Relaxed structures: Ag4Al3

Films of Ag4Al3 were cut with (001) or (101) faces. Each has the bulk's composition, and bare surfaces. Indices refer to the conventional cell of the ordered crystal (I4/mmm). On the cubic axes of the simpler crystal in which Al and Ag aren't told apart, (001) is of the type {100} and (101) is of the type {771}. The in-plane lattice was held at the bulk's, and all atoms relaxed.

Ag4Al3 (I4/mmm), relaxed in r2SCAN (VASP):
{"group": "I4/mmm", "cell": {"a": 2.859, "c": 28.253}, "sites": [["Ag", "4e", 0, 0, 0.1453], ["Ag", "4e", 0, 0, 0.4327], ["Al", "2a", 0, 0, 0], ["Al", "4e", 0, 0, 0.2855]]}

Ag4Al3 (I4/mmm), relaxed in PBEsol (VASP):
{"group": "I4/mmm", "cell": {"a": 2.858, "c": 27.767}, "sites": [["Ag", "4e", 0, 0, 0.1444], ["Ag", "4e", 0, 0, 0.4327], ["Al", "2a", 0, 0, 0], ["Al", "4e", 0, 0, 0.2865]]}

Ag4Al3 (I4/mmm), relaxed in BLYP (SIESTA):
{"group": "I4/mmm", "cell": {"a": 2.965, "c": 29.054}, "sites": [["Ag", "4e", 0, 0, 0.1448], ["Ag", "4e", 0, 0, 0.4325], ["Al", "2a", 0, 0, 0], ["Al", "4e", 0, 0, 0.2858]]}

The (001) surface of Ag4Al3 (I4/mmm), 13.9 Å film, relaxed in r2SCAN (VASP):
7
Lattice="2.8588 0 0 0 2.8588 0 0 0 24.7672" pbc="T T F"
Al 0 0 6.288
Ag 1.429 1.429 8.287
Ag 0 0 10.463
Al 1.429 1.429 12.384
Ag 0 0 14.304
Ag 1.429 1.429 16.48
Al 0 0 18.48

The (001) surface of Ag4Al3 (I4/mmm), 13.9 Å film, relaxed in PBEsol (VASP):
7
Lattice="2.8576 0 0 0 2.8576 0 0 0 24.7672" pbc="T T F"
Al 0 0 6.426
Ag 1.429 1.429 8.383
Ag 0 0 10.497
Al 1.429 1.429 12.384
Ag 0 0 14.27
Ag 1.429 1.429 16.384
Al 0 0 18.341

The (001) surface of Ag4Al3 (I4/mmm), 13.9 Å film, relaxed in TM (VASP):
7
Lattice="2.842 0 0 0 2.842 0 0 0 24.7672" pbc="T T F"
Al 0 0 6.323
Ag 1.421 1.421 8.325
Ag 0 0 10.457
Al 1.421 1.421 12.384
Ag 0 0 14.31
Ag 1.421 1.421 16.442
Al 0 0 18.444

The (001) surface of Ag4Al3 (I4/mmm), 13.9 Å film, relaxed in BLYP (SIESTA):
7
Lattice="2.9647 0 0 0 2.9647 0 0 0 24.7672" pbc="T T F"
Al 0 0 6.098
Ag 1.482 1.482 8.193
Ag 0 0 10.406
Al 1.482 1.482 12.384
Ag 0 0 14.361
Ag 1.482 1.482 16.574
Al 0 0 18.669

The (101) surface of Ag4Al3 (I4/mmm), 8.5 Å film, relaxed in r2SCAN (VASP):
21
Lattice="2.8588 0 0 -1.4294 14.1985 0 0 0 21.1616" pbc="T T F"
Ag 1.429 1.67 6.723
Al 1.429 5.843 7.068
Ag 1.429 9.75 7.35
Al 1.429 13.873 7.692
Ag 0 3.76 8.086
Al 0 7.722 8.483
Ag 0 11.858 8.707
Ag 1.429 1.451 9.551
Al 1.429 5.569 9.816
Ag 1.429 9.497 10.156
Al 1.429 13.599 10.581
Ag 0 3.502 11.005
Al 0 7.429 11.346
Ag 0 11.547 11.611
Ag 1.429 1.14 12.454
Al 1.429 5.277 12.678
Ag 1.429 9.239 13.076
Al 1.429 13.325 13.47
Ag 0 3.248 13.812
Al 0 7.156 14.094
Ag 0 11.329 14.438

The (101) surface of Ag4Al3 (I4/mmm), 8.5 Å film, relaxed in PBEsol (VASP):
21
Lattice="2.8576 0 0 -1.4288 13.9568 0 0 0 21.1616" pbc="T T F"
Ag 1.429 1.719 6.75
Al 1.429 5.694 7.035
Ag 1.429 9.762 7.273
Al 1.429 13.691 7.659
Ag 0 3.703 8.18
Al 0 7.714 8.255
Ag 0 11.729 8.74
Ag 1.429 1.459 9.569
Al 1.429 5.442 9.843
Ag 1.429 9.341 10.057
Al 1.429 13.367 10.581
Ag 0 3.437 11.105
Al 0 7.336 11.318
Ag 0 11.319 11.593
Ag 1.429 1.049 12.422
Al 1.429 5.064 12.906
Ag 1.429 9.074 12.981
Al 1.429 13.043 13.503
Ag 0 3.016 13.888
Al 0 7.084 14.126
Ag 0 11.059 14.412

The (101) surface of Ag4Al3 (I4/mmm), 8.5 Å film, relaxed in TM (VASP):
21
Lattice="2.842 0 0 -1.421 14.0944 0 0 0 21.1616" pbc="T T F"
Ag 1.421 1.671 6.723
Al 1.421 5.806 7.065
Ag 1.421 9.672 7.356
Al 1.421 13.749 7.704
Ag 0 3.713 8.124
Al 0 7.66 8.514
Ag 0 11.731 8.768
Ag 1.421 1.45 9.517
Al 1.421 5.522 9.813
Ag 1.421 9.455 10.15
Al 1.421 13.499 10.581
Ag 0 3.448 11.012
Al 0 7.381 11.348
Ag 0 11.453 11.645
Ag 1.421 1.173 12.393
Al 1.421 5.243 12.647
Ag 1.421 9.19 13.037
Al 1.421 13.249 13.458
Ag 0 3.231 13.806
Al 0 7.097 14.096
Ag 0 11.233 14.438
